Relaxed structures: Hf3TiO8

A uniaxial stress strained Hf3TiO8 along [100]. Positive strain is tensile. Indices refer to the conventional cell of the ordered crystal (Immm). On the tetragonal axes of the simpler crystal in which Hf and Ti aren't told apart, [100] is of the type <001>. The atoms and the rest of the lattice relaxed, so that the only stress is the imposed one.

Hf3TiO8 (Immm), -3% uniaxial strain along [100], relaxed in PBEsol (VASP):
{"group": "Immm", "cell": {"a": 6.088, "b": 6.787, "c": 6.801}, "sites": [["Hf", "2d", 0, 0.5, 0], ["Hf", "4e", 0.2497, 0, 0], ["O", "4i", 0, 0, 0.203], ["O", "4j", 0, 0.5, 0.3013], ["O", "8n", 0.2373, 0.1925, 0.5], ["Ti", "2c", 0, 0, 0.5]]}

Hf3TiO8 (Immm), -1.5% uniaxial strain along [100], relaxed in PBEsol (VASP):
{"group": "Immm", "cell": {"a": 6.182, "b": 6.759, "c": 6.764}, "sites": [["Hf", "2d", 0, 0.5, 0], ["Hf", "4e", 0.2498, 0, 0], ["O", "4i", 0, 0, 0.2021], ["O", "4j", 0, 0.5, 0.3023], ["O", "8n", 0.2376, 0.1917, 0.5], ["Ti", "2c", 0, 0, 0.5]]}

Hf3TiO8 (Immm), +1.5% uniaxial strain along [100], relaxed in PBEsol (VASP):
{"group": "Immm", "cell": {"a": 6.37, "b": 6.69, "c": 6.702}, "sites": [["Hf", "2c", 0, 0, 0.5], ["Hf", "4e", 0.2499, 0.5, 0.5], ["O", "4g", 0, 0.2008, 0], ["O", "4h", 0, 0.3043, 0.5], ["O", "8m", 0.2383, 0.5, 0.1903], ["Ti", "2d", 0, 0.5, 0]]}

Hf3TiO8 (Immm), +3% uniaxial strain along [100], relaxed in PBEsol (VASP):
{"group": "Immm", "cell": {"a": 6.465, "b": 6.653, "c": 6.674}, "sites": [["Hf", "2c", 0, 0, 0.5], ["Hf", "4e", 0.2497, 0.5, 0.5], ["O", "4g", 0, 0.2003, 0], ["O", "4h", 0, 0.3053, 0.5], ["O", "8m", 0.2387, 0.5, 0.1897], ["Ti", "2d", 0, 0.5, 0]]}

Hf3TiO8 (Immm), +3% uniaxial strain along [100], other dimensions held, relaxed in PBEsol (VASP):
{"group": "Immm", "cell": {"a": 6.465, "b": 6.727, "c": 6.73}, "sites": [["Hf", "2c", 0, 0, 0.5], ["Hf", "4e", 0.2496, 0.5, 0.5], ["O", "4g", 0, 0.1996, 0], ["O", "4h", 0, 0.3049, 0.5], ["O", "8m", 0.2385, 0.5, 0.1896], ["Ti", "2d", 0, 0.5, 0]]}
